Tetragonal La5YAl2C2 from first principles

La5YAl2C2 was derived from Y3AlC (Pm-3m) by replacing 83.3% of the Y by La in an ordered pattern.

Structure relaxed by r2SCAN in the program VASP. Relaxed separately: PBEsol (Quantum ESPRESSO) and the machine-learned potential PET-OMat-S.

Computing times, on virtual CPUs of a shared Intel Xeon server
Method | k-points | One run
r2SCAN (VASP) | 6×6×6 | not given
PBEsol (Quantum ESPRESSO) | 6×6×6 | 3 min on 8 CPUs
SCAN+rVV10 (VASP) | 6×6×6 | not given
PET-OMat-S | n/a | under 1 s on 1 CPU
One run is the wall time to compute the 10-atom cell from scratch, at fixed geometry with those k-points, plus any analysis of its bands, orbitals and charges, which differs between methods.

A machine-learned potential finds that this structure, once disturbed, distorts and gains at least 5 meV per atom. The formation energy's elemental references include diamond-cubic C. The density of states is a broadened average over interpolated bands, and can be 20% or more from the value at the Fermi level itself.

Tetragonal, I4/mmm (No. 139), with a = 7.365 Å, c = 10.162 Å
C 4e (0, 0, 0.2580)
Al 4c (0, 1/2, 0)
La 8f (1/4, 1/4, 1/4), 2a (0, 0, 0)
Y 2b (0, 0, 1/2)

At 0 K, PET-OMat-S finds it unstable, with imaginary vibration at the zone centre (down to 96i cm⁻¹).

Property | r2SCAN | PBEsol | PET-OMat-S
Formation energy (eV/atom) | −0.350 | −0.200 | −0.249
Volume per atom (Å³) | 27.56 | 26.32 | 27.30
Bulk modulus (GPa) | n/a | 63 | 57
Density of states within 0.4 eV of E_F (states/eV per atom) | 0.62 | 0.76 | n/a
Shear modulus (GPa) | n/a | 39 | 38
Debye temperature from elasticity (K) | n/a | 298 | 296

It has no band gap in r2SCAN. r2SCAN in the program GPAW has no result, as it didn't converge within the allowed steps.